Relaxed structures: Ge3Si

Biaxial strain was applied to Ge3Si in the (0001) plane. Positive strain is tensile. The atoms and the rest of the lattice relaxed, so that the only stress is the imposed one.

Ge3Si (P3m1), relaxed in AM05 (VASP):
{"group": "P3m1", "cell": {"a": 3.968, "c": 6.539}, "sites": [["Ge", "1a", 0, 0, 0.0676], ["Ge", "1c", "2/3", "1/3", 0.558], ["Ge", "1c", "2/3", "1/3", 0.9368], ["Si", "1a", 0, 0, 0.4377]]}

Ge3Si (P3m1), -2% biaxial strain in the (0001) plane, relaxed in r2SCAN (VASP):
{"group": "P3m1", "cell": {"a": 3.869, "c": 6.557}, "sites": [["Ge", "1a", 0, 0, 0.0692], ["Ge", "1c", "2/3", "1/3", 0.5601], ["Ge", "1c", "2/3", "1/3", 0.9348], ["Si", "1a", 0, 0, 0.4359]]}

Ge3Si (P3m1), -2% biaxial strain in the (0001) plane, relaxed in PBEsol (Quantum ESPRESSO):
{"group": "P3m1", "cell": {"a": 3.87, "c": 6.554}, "sites": [["Ge", "1a", 0, 0, 0.0693], ["Ge", "1c", "2/3", "1/3", 0.56], ["Ge", "1c", "2/3", "1/3", 0.9347], ["Si", "1a", 0, 0, 0.4359]]}

Ge3Si (P3m1), -2% biaxial strain in the (0001) plane, relaxed in AM05 (VASP):
{"group": "P3m1", "cell": {"a": 3.889, "c": 6.582}, "sites": [["Ge", "1a", 0, 0, 0.0694], ["Ge", "1c", "2/3", "1/3", 0.5598], ["Ge", "1c", "2/3", "1/3", 0.9348], ["Si", "1a", 0, 0, 0.436]]}

Ge3Si (P3m1), -1% biaxial strain in the (0001) plane, relaxed in r2SCAN (VASP):
{"group": "P3m1", "cell": {"a": 3.909, "c": 6.539}, "sites": [["Ge", "1a", 0, 0, 0.0684], ["Ge", "1c", "2/3", "1/3", 0.5592], ["Ge", "1c", "2/3", "1/3", 0.9357], ["Si", "1a", 0, 0, 0.4367]]}

Ge3Si (P3m1), -1% biaxial strain in the (0001) plane, relaxed in PBEsol (Quantum ESPRESSO):
{"group": "P3m1", "cell": {"a": 3.909, "c": 6.532}, "sites": [["Ge", "1a", 0, 0, 0.0684], ["Ge", "1c", "2/3", "1/3", 0.5591], ["Ge", "1c", "2/3", "1/3", 0.9357], ["Si", "1a", 0, 0, 0.4368]]}

Ge3Si (P3m1), -1% biaxial strain in the (0001) plane, relaxed in AM05 (VASP):
{"group": "P3m1", "cell": {"a": 3.929, "c": 6.56}, "sites": [["Ge", "1a", 0, 0, 0.0685], ["Ge", "1c", "2/3", "1/3", 0.5589], ["Ge", "1c", "2/3", "1/3", 0.9358], ["Si", "1a", 0, 0, 0.4368]]}

Ge3Si (P3m1), +1% biaxial strain in the (0001) plane, relaxed in r2SCAN (VASP):
{"group": "P3m1", "cell": {"a": 3.988, "c": 6.507}, "sites": [["Ge", "1a", 0, 0, 0.0668], ["Ge", "1c", "2/3", "1/3", 0.5577], ["Ge", "1c", "2/3", "1/3", 0.9375], ["Si", "1a", 0, 0, 0.4381]]}

Ge3Si (P3m1), +1% biaxial strain in the (0001) plane, relaxed in PBEsol (Quantum ESPRESSO):
{"group": "P3m1", "cell": {"a": 3.988, "c": 6.492}, "sites": [["Ge", "1a", 0, 0, 0.0666], ["Ge", "1c", "2/3", "1/3", 0.5574], ["Ge", "1c", "2/3", "1/3", 0.9376], ["Si", "1a", 0, 0, 0.4384]]}

Ge3Si (P3m1), +1% biaxial strain in the (0001) plane, relaxed in AM05 (VASP):
{"group": "P3m1", "cell": {"a": 4.008, "c": 6.519}, "sites": [["Ge", "1a", 0, 0, 0.0667], ["Ge", "1c", "2/3", "1/3", 0.5572], ["Ge", "1c", "2/3", "1/3", 0.9377], ["Si", "1a", 0, 0, 0.4384]]}

Ge3Si (P3m1), +2% biaxial strain in the (0001) plane, relaxed in r2SCAN (VASP):
{"group": "P3m1", "cell": {"a": 4.027, "c": 6.492}, "sites": [["Ge", "1a", 0, 0, 0.066], ["Ge", "1c", "2/3", "1/3", 0.557], ["Ge", "1c", "2/3", "1/3", 0.9383], ["Si", "1a", 0, 0, 0.4387]]}

Ge3Si (P3m1), +2% biaxial strain in the (0001) plane, relaxed in PBEsol (Quantum ESPRESSO):
{"group": "P3m1", "cell": {"a": 4.028, "c": 6.47}, "sites": [["Ge", "1a", 0, 0, 0.0658], ["Ge", "1c", "2/3", "1/3", 0.5565], ["Ge", "1c", "2/3", "1/3", 0.9385], ["Si", "1a", 0, 0, 0.4392]]}

Ge3Si (P3m1), +2% biaxial strain in the (0001) plane, relaxed in AM05 (VASP):
{"group": "P3m1", "cell": {"a": 4.048, "c": 6.497}, "sites": [["Ge", "1a", 0, 0, 0.0658], ["Ge", "1c", "2/3", "1/3", 0.5563], ["Ge", "1c", "2/3", "1/3", 0.9386], ["Si", "1a", 0, 0, 0.4392]]}

Ge3Si (P3m1), +2% biaxial strain in the (0001) plane, other dimensions held, relaxed in r2SCAN (VASP):
{"group": "P3m1", "cell": {"a": 4.027, "c": 6.522}, "sites": [["Ge", "1a", 0, 0, 0.0663], ["Ge", "1c", "2/3", "1/3", 0.5572], ["Ge", "1c", "2/3", "1/3", 0.938], ["Si", "1a", 0, 0, 0.4384]]}

Ge3Si (P3m1), +2% biaxial strain in the (0001) plane, other dimensions held, relaxed in PBEsol (Quantum ESPRESSO):
{"group": "P3m1", "cell": {"a": 4.028, "c": 6.511}, "sites": [["Ge", "1a", 0, 0, 0.0662], ["Ge", "1c", "2/3", "1/3", 0.557], ["Ge", "1c", "2/3", "1/3", 0.9381], ["Si", "1a", 0, 0, 0.4388]]}

Ge3Si (P3m1), +2% biaxial strain in the (0001) plane, other dimensions held, relaxed in AM05 (VASP):
{"group": "P3m1", "cell": {"a": 4.048, "c": 6.539}, "sites": [["Ge", "1a", 0, 0, 0.0663], ["Ge", "1c", "2/3", "1/3", 0.5568], ["Ge", "1c", "2/3", "1/3", 0.9382], ["Si", "1a", 0, 0, 0.4388]]}
